Relaxed structures: BaFe2As2

Films of BaFe2As2 with (101) faces were cut to different thicknesses. Each has the bulk's composition, and bare surfaces. The in-plane lattice was held at the bulk's, and all atoms relaxed.

The (101) surface of BaFe2As2 (I4/mmm), 3.7 Å film, spin-polarized, relaxed in PBEsol (VASP):
5
Lattice="3.9078 0 0 -1.9539 6.4732 0 0 0 15.5938" pbc="T T F"
As 1.954 1.073 6.393
Fe 0 2.134 7.083
Ba 1.954 5.3 7.797
Fe 1.954 1.993 8.511
As 0 3.053 9.201

The (101) surface of BaFe2As2 (I4/mmm), 7.5 Å film, relaxed in PBEsol (VASP) (doubtful):
10
Lattice="3.9078 0 0 -1.9539 6.4732 0 0 0 19.3303" pbc="T T F"
As 1.954 1.485 6.887
Ba 1.954 4.9 7.368
Fe 0 2.049 7.786
Fe 1.954 2.073 9.25
As 0 6.212 9.581
As 0 3.215 9.749
Fe 0 0.88 10.081
Fe 1.954 0.904 11.544
Ba 1.954 4.527 11.962
As 0 1.468 12.443

The (101) surface of BaFe2As2 (I4/mmm), 11.2 Å film, relaxed in PBEsol (VASP) (doubtful):
15
Lattice="3.9078 0 0 -1.9539 6.4732 0 0 0 23.0667" pbc="T T F"
As 1.954 1.313 6.486
Fe 0 2.262 7.065
Ba 1.954 5.372 7.648
Fe 1.954 1.794 8.745
As 0 2.971 9.181
As 1.954 0.047 10.221
Fe 0 1.185 10.613
Ba 1.954 4.127 11.533
Fe 1.954 0.595 12.454
As 0 1.733 12.845
As 0 5.282 13.885
Fe 1.954 6.46 14.321
Ba 1.954 2.882 15.418
Fe 0 5.991 16.001
As 0 0.467 16.581
